Relaxed structures: Li2CuP

In Li2CuP, every P atom was replaced by As or Sb. Each began in the structure of Li2CuP, and the atoms and the lattice relaxed within its symmetry.

Li2CuP (P63/mmc), relaxed in PBEsol (VASP):
{"group": "P6_3/mmc", "cell": {"a": 3.973, "c": 7.69}, "sites": [["Cu", "2b", 0, 0, 0.25], ["Li", "4f", "1/3", "2/3", 0.0839], ["P", "2d", "1/3", "2/3", 0.75]]}

Li2CuP (P63/mmc), relaxed in LDA (Quantum ESPRESSO):
{"group": "P6_3/mmc", "cell": {"a": 3.917, "c": 7.553}, "sites": [["Cu", "2b", 0, 0, 0.25], ["Li", "4f", "1/3", "2/3", 0.084], ["P", "2d", "1/3", "2/3", 0.75]]}

Li2CuP (P63/mmc), relaxed in optB88-vdW (CP2K):
{"group": "P6_3/mmc", "cell": {"a": 4.053, "c": 7.704}, "sites": [["Cu", "2b", 0, 0, 0.25], ["Li", "4f", "1/3", "2/3", 0.083], ["P", "2d", "1/3", "2/3", 0.75]]}

Li2CuAs (P63/mmc), relaxed in PBEsol (VASP):
{"group": "P6_3/mmc", "cell": {"a": 4.13, "c": 7.893}, "sites": [["As", "2d", "1/3", "2/3", 0.75], ["Cu", "2b", 0, 0, 0.25], ["Li", "4f", "1/3", "2/3", 0.0852]]}

Li2CuAs (P63/mmc), relaxed in LDA (Quantum ESPRESSO):
{"group": "P6_3/mmc", "cell": {"a": 4.074, "c": 7.74}, "sites": [["As", "2d", "1/3", "2/3", 0.75], ["Cu", "2b", 0, 0, 0.25], ["Li", "4f", "1/3", "2/3", 0.0852]]}

Li2CuAs (P63/mmc), relaxed in optB88-vdW (CP2K):
{"group": "P6_3/mmc", "cell": {"a": 4.225, "c": 7.926}, "sites": [["As", "2d", "1/3", "2/3", 0.75], ["Cu", "2b", 0, 0, 0.25], ["Li", "4f", "1/3", "2/3", 0.0837]]}

Li2CuSb (P63/mmc), relaxed in LDA (Quantum ESPRESSO):
{"group": "P6_3/mmc", "cell": {"a": 4.337, "c": 8.23}, "sites": [["Cu", "2b", 0, 0, 0.25], ["Li", "4f", "1/3", "2/3", 0.0884], ["Sb", "2d", "1/3", "2/3", 0.75]]}

Li2CuSb (P63/mmc), relaxed in optB88-vdW (CP2K):
{"group": "P6_3/mmc", "cell": {"a": 4.517, "c": 8.477}, "sites": [["Cu", "2b", 0, 0, 0.25], ["Li", "4f", "1/3", "2/3", 0.0867], ["Sb", "2d", "1/3", "2/3", 0.75]]}

Li2CuAs (P63/mmc), held on the lattice of Li2CuP, relaxed in PBEsol (VASP):
{"group": "P6_3/mmc", "cell": {"a": 3.973, "c": 7.69}, "sites": [["As", "2d", "1/3", "2/3", 0.75], ["Cu", "2b", 0, 0, 0.25], ["Li", "4f", "1/3", "2/3", 0.0834]]}

Li2CuAs (P63/mmc), held on the lattice of Li2CuP, relaxed in LDA (Quantum ESPRESSO):
{"group": "P6_3/mmc", "cell": {"a": 3.918, "c": 7.555}, "sites": [["As", "2d", "1/3", "2/3", 0.75], ["Cu", "2b", 0, 0, 0.25], ["Li", "4f", "1/3", "2/3", 0.0836]]}

Li2CuAs (P63/mmc), held on the lattice of Li2CuP, relaxed in optB88-vdW (CP2K):
{"group": "P6_3/mmc", "cell": {"a": 4.053, "c": 7.704}, "sites": [["As", "2d", "1/3", "2/3", 0.75], ["Cu", "2b", 0, 0, 0.25], ["Li", "4f", "1/3", "2/3", 0.0828]]}
